Co4SiGe3 (R3)

Co4SiGe3 was modelled from CoSi (P213) by replacing 75% of the Si by Ge in an ordered pattern.

Method
Structure relaxed by PBE in a DFT program. Relaxed separately: the machine-learned potential SevenNet-l3i5+D3(BJ) and r2SCAN.

Computing times, on virtual CPUs of a shared Intel Xeon (Granite Rapids) server
Method | k-points | One run
PBE | 6×6×6 | 50 s on 1 CPU
r2SCAN | 6×6×6 | 61 s on 1 CPU
r2SCAN0 | 3×3×3 | 4.3 min on 1 CPU
SevenNet-l3i5+D3(BJ) | n/a | under 1 s on 1 CPU
One run is the wall time to compute the 8-atom cell from scratch, at fixed geometry with those k-points, plus any analysis of its bands, orbitals and charges, which differs between methods.

The properties listed below are for a state with no moment on Co.

Structure
Trigonal, R3 (No. 146, hexagonal axes), with a = 6.505 Å, c = 7.894 Å
Ge 9b (0.0586, 0.4378, 0.281)
Si 3a (0, 0, 0.161)
Co 9b (0.3125, 0.4078, 0.043), 3a (0, 0, 0.868)

Properties
Property | Method and value
Formation energy (eV/atom) | PBE gives −0.277, SevenNet-l3i5+D3(BJ) gives −0.426, r2SCAN gives −0.130
Volume per atom (Å³) | PBE gives 12.05, SevenNet-l3i5+D3(BJ) gives 11.66, r2SCAN gives 11.63
Bulk modulus (GPa) | PBE gives 168, SevenNet-l3i5+D3(BJ) gives 197, r2SCAN gives 190

It has no band gap in PBE.

Stability
At 0 K, PBE finds no imaginary vibration at the zone centre. Its PBE energy of mixing from CoSi and CoGe in the P213 structure is +18 meV/atom.